Relaxed structures: CoNiSi2

Films of CoNiSi2 with (010) faces were cut to different thicknesses. Each has the bulk's composition, and bare surfaces. Indices refer to the conventional cell of the ordered crystal (Pmc21). The in-plane lattice was held at the bulk's, and all atoms relaxed.

CoNiSi2 (Pmc21), relaxed in r2SCAN (VASP):
{"group": "Pmc2_1", "cell": {"a": 3.118, "b": 5.774, "c": 5.181}, "sites": [["Co", "2b", 0.5, 0.444, 0.4938], ["Ni", "2a", 0, 0.0565, 0.5037], ["Si", "2a", 0, 0.328, 0.1844], ["Si", "2b", 0.5, 0.1862, 0.8181]]}

The (010) surface of CoNiSi2 (Pmc21), 5.8 Å film, relaxed in r2SCAN (VASP):
8
Lattice="5.181 0 0 0 3.1178 0 0 0 18.0938" pbc="T T F"
Co 5.056 1.559 6.655
Si 3.608 0 7.185
Si 1.647 1.559 7.924
Ni 0.051 0 8.782
Ni 2.642 0 9.312
Si 4.237 1.559 10.17
Si 1.017 0 10.909
Co 2.466 1.559 11.439

The (010) surface of CoNiSi2 (Pmc21), 11.5 Å film, relaxed in r2SCAN (VASP):
16
Lattice="5.181 0 0 0 3.1178 0 0 0 23.8511" pbc="T T F"
Co 5.04 1.559 6.641
Si 3.582 0 7.173
Si 1.626 1.559 7.934
Ni 0.039 0 8.743
Ni 2.624 0 9.344
Si 4.254 1.559 10.117
Si 0.979 0 10.929
Co 2.58 1.559 11.607
Co 5.171 1.559 12.244
Si 3.569 0 12.922
Si 1.664 1.559 13.734
Ni 0.034 0 14.507
Ni 2.63 0 15.108
Si 4.217 1.559 15.917
Si 0.991 0 16.678
Co 2.449 1.559 17.21

The (010) surface of CoNiSi2 (Pmc21), 17.3 Å film, relaxed in r2SCAN (VASP):
24
Lattice="5.181 0 0 0 3.1178 0 0 0 29.6084" pbc="T T F"
Co 5.033 1.559 6.632
Si 3.573 0 7.165
Si 1.617 1.559 7.932
Ni 0.03 0 8.734
Ni 2.618 0 9.336
Si 4.249 1.559 10.116
Si 0.974 0 10.925
Co 2.573 1.559 11.596
Co 5.165 1.559 12.239
Si 3.559 0 12.912
Si 1.661 1.559 13.734
Ni 0.034 0 14.476
Ni 2.624 0 15.132
Si 4.251 1.559 15.874
Si 0.969 0 16.697
Co 2.575 1.559 17.37
Co 5.163 1.559 18.012
Si 3.564 0 18.684
Si 1.659 1.559 19.492
Ni 0.027 0 20.272
Ni 2.621 0 20.874
Si 4.207 1.559 21.676
Si 0.983 0 22.443
Co 2.443 1.559 22.977
